Computed properties of Cu2HgSnSe2Te2 (P1)

This crystal was modelled from Cu2HgSnSe2Te2 (C2) by rearranging the Cu and Sn atoms into a pattern of space group P1.

Structure relaxed by r2SCAN in the program VASP. Relaxed separately: PBEsol (Quantum ESPRESSO) and the machine-learned potential PET-OMAD-S.

Computing times, on virtual CPUs of a shared Intel Xeon server
Method | k-points | One run
r2SCAN (VASP) | 5×5×4 | not given
PBEsol (Quantum ESPRESSO) | 5×5×4 | 19 min on 16 CPUs
PET-OMAD-S | n/a | under 1 s on 1 CPU
One run is the wall time to compute the 16-atom cell from scratch, at fixed geometry with those k-points, plus any analysis of its bands, orbitals and charges, which differs between methods.

The density of states is a broadened average over interpolated bands, and can be 20% or more from the value at the Fermi level itself.

The crystal is triclinic (P1). Its primitive cell in POSCAR format:
Cu2HgSnSe2Te2
1.0
6.6843 -3.0243 0.0513
3.9981 3.0292 5.4848
-2.6887 -6.0493 5.4276
Cu Sn Se Te Hg
4 2 4 4 2
Direct
0.2364 0.2637 0.0233
0.7626 0.7303 0.9933
0.2633 0.2462 0.4874
0.7308 0.2755 0.2347
0.7526 0.7473 0.4994
0.2466 0.7492 0.7441
0.8902 0.3922 0.0342
0.3671 0.8951 0.4931
0.3931 0.3276 0.2507
0.8645 0.8751 0.7625
0.3908 0.8965 0.9952
0.8907 0.3489 0.4809
0.3513 0.3535 0.7542
0.8527 0.9085 0.2271
0.7452 0.3175 0.7828
0.2463 0.6888 0.2213

Property | Method and value
Formation energy (eV/atom) | r2SCAN gives −0.211, PBEsol gives −0.129, PET-OMAD-S gives −0.138
Volume per atom (Å³) | r2SCAN gives 27.57, PBEsol gives 26.86, PET-OMAD-S gives 26.73
Bulk modulus (GPa) | PET-OMAD-S gives 49
Density of states within 0.4 eV of E_F (states/eV per atom) | r2SCAN gives 0.26, PBEsol gives 0.31

It has no band gap in r2SCAN, and the states at the Fermi level are mainly Cu d, Se p and Te p.

At 0 K, PET-OMAD-S finds no imaginary vibration at the zone centre. In r2SCAN another ordering, of space group P1, lies 45 meV/atom lower.